Magnetic moments of Na3Tl3CoO4 (P63mc)

The starting structure is that of Na6ZnO4 (P63mc), with Zn replaced by Co, and the Na on one of its sites replaced by Tl.

VASP relaxed the atoms and the lattice in PBE+U, with PBE PAW potentials (O, Na_pv, Co, Tl_d), a 520 eV cutoff, Gaussian smearing of 0.05 eV, U = 3.32 eV on Co d and 3×3×3 k-points along the computed cell's own vectors. r2SCAN was run once at that geometry, with no U, from the same starting spins. The spins are collinear and spin–orbit coupling is left out, so no moment has an orbital part. An atom's moment is the part within a sphere round it, so the atoms' moments needn't add up to the cell's. In a test, such moments on V to Ni lay typically 0.2 to 0.4 μB from measured ordered moments. In a test, a search of spin orders like the one below ended with antiparallel spins for three in four known antiferromagnets, and with parallel ones for seven in eight ferromagnets.

Computing times, on virtual CPUs of a shared Intel Xeon server
Method | k-points | Work | Runs | Total CPU time
PBE+U (VASP) | 3×3×3 | 1 cell of 22 atoms, relaxed | 3 | 34 min
r2SCAN (VASP) | 3×3×3 | 1 cell of 22 atoms, fixed geometry | 1 | 40 min
A total includes any relaxation, mostly from another method's geometry, and further runs for band edges, spin states, other properties or references, whose cells and meshes can differ.

A machine-learned potential finds that the relaxed structure, once disturbed, distorts and gains about 126 meV per atom or more. The PBE+U formation energy is against the pure elements, each relaxed by the same method but with no U on Co. It includes the fitted corrections of Wang et al. (2021) that the Materials Project uses: −0.687 eV for each O and −1.638 eV for each Co. In a test on known compounds, such values lay typically 0.05 eV per atom from measured enthalpies, and over 0.18 in one case of ten. It doesn't show whether the crystal is stable against other compounds.

The crystal is hexagonal (P63mc). Its 22-atom cell in fractional coordinates:
a, b, c = 7.955, 7.955, 7.068 Å; α, β, γ = 90°, 90°, 120°
O 0.8167 0.6335 0.8069
O 0.1833 0.8167 0.3069
O 0.6667 0.3333 0.4723
O 0.3333 0.6667 0.9723
O 0.1833 0.3665 0.3069
O 0.8167 0.1833 0.8069
O 0.3665 0.1833 0.8069
O 0.6335 0.8167 0.3069
Na 0.8589 0.7178 0.4623
Na 0.1411 0.8589 0.9623
Na 0.7178 0.8589 0.9623
Na 0.2822 0.1411 0.4623
Na 0.8589 0.1411 0.4623
Na 0.1411 0.2822 0.9623
Co 0.3333 0.6667 0.2525
Co 0.6667 0.3333 0.7525
Tl 0.4676 0.5324 0.6645
Tl 0.5324 0.0648 0.1645
Tl 0.4676 0.9352 0.6645
Tl 0.5324 0.4676 0.1645
Tl 0.9352 0.4676 0.1645
Tl 0.0648 0.5324 0.6645

Spin moments in μB, in the same order of atoms:
PBE+U: 0.06 0.06 0.09 0.09 0.06 0.06 0.06 0.06 0.00 0.00 0.00 0.00 0.00 0.00 2.59 2.59 0.00 0.00 0.00 0.00 0.00 0.00
r2SCAN: 0.08 0.08 0.13 0.13 0.08 0.08 0.08 0.08 0.00 0.00 0.00 0.00 0.00 0.00 2.51 2.51 0.00 0.00 0.00 0.00 0.00 0.00

Property | Method and value
Net spin moment of the 22-atom cell | PBE+U gives 6.00 μB, r2SCAN gives 6.00 μB
Formation energy | PBE+U gives −0.995 eV/atom
Volume | PBE+U gives 17.61 Å³ per atom

In PBE+U the state given has parallel spins, and a gap at the computed k-points. Its spins started with sizes of 4 μB on Co. The crystal was first relaxed from a start with parallel spins, and one other pattern of signs was then tried at that geometry. The first state is the one given. The other had antiparallel spins that cancel, and lay within 1 meV per atom of Co of it, above or below. So small a difference leaves the true order open. The relaxation kept the symmetry of the atoms and their starting spins. Any distortions of under 0.02 Å were then averaged out.